Y6AlSb2 (P-62m)

The starting structure is a calculated one from the Alexandria database (agm002135716).

The geometry is from r2SCAN (our DFT code, 500 eV cutoff) under symmetry constraints. Single-point runs followed with the hybrid HSE06 (our DFT code). Values from PBEsol (our DFT code) and the machine-learned potential PET-OMAD-S follow a separate relaxation.

Computing times, on virtual CPUs of a shared AMD EPYC server
Method | k-points | One run
r2SCAN (our DFT code) | 5×5×7 | 57 s on 1 CPU
r2SCAN (VASP) | 5×5×7 | not given
PBEsol (our DFT code) | 5×5×7 | 29 s on 1 CPU
r2SCAN+SOC (our DFT code) | 5×5×7 | 58 s on 2 CPUs
HSE06 (our DFT code) | 5×5×7 | 58 s on 6 CPUs
HSEsol (our DFT code) | 5×5×7 | 66 s on 6 CPUs
PET-OMAD-S | n/a | under 1 s on 1 CPU
One run is the wall time to compute the 9-atom cell from scratch, at fixed geometry with those k-points, plus any analysis of its bands, orbitals and charges, which differs between methods.

HSE06 tends to make a metal's bands too wide and its moments too large, so a GGA is often nearer to measurement. The density of states is a broadened average over interpolated bands, and can be 20% or more from the value at the Fermi level itself.

The crystal is hexagonal (P-62m). Its primitive cell in extended XYZ format, in Å:
9
Lattice="8.2387 0 0 -4.1194 7.1349 0 0 0 4.366" pbc="T T T"
Al 0 0 0
Y 3.266 0 0
Y 2.486 4.306 0
Y -1.633 2.829 0
Y 6.134 0 2.183
Y 1.052 1.823 2.183
Y -3.067 5.312 2.183
Sb 0 4.757 2.183
Sb 4.119 2.378 2.183

Property | r2SCAN | HSE06 | PBEsol | PET-OMAD-S
Formation energy (eV/atom) | −0.754 | n/a | −0.664 | −0.682
Volume per atom (Å³) | 28.52 | n/a | 27.24 | 27.23
Bulk modulus (GPa) | n/a | n/a | 62 | 56
Density of states at E_F (states/eV per atom) | 1.27 | 0.82 | 1.70 | n/a
Shear modulus (GPa) | n/a | n/a | 30 | 29
Debye temperature from elasticity (K) | n/a | n/a | 258 | 253
Highest phonon at Γ (cm⁻¹) | n/a | n/a | 285 | 302

It has no band gap in r2SCAN, and the states at the Fermi level are mainly Y d. It has none in HSE06 or HSEsol either.

At 0 K, PBEsol finds no imaginary vibration at the zone centre.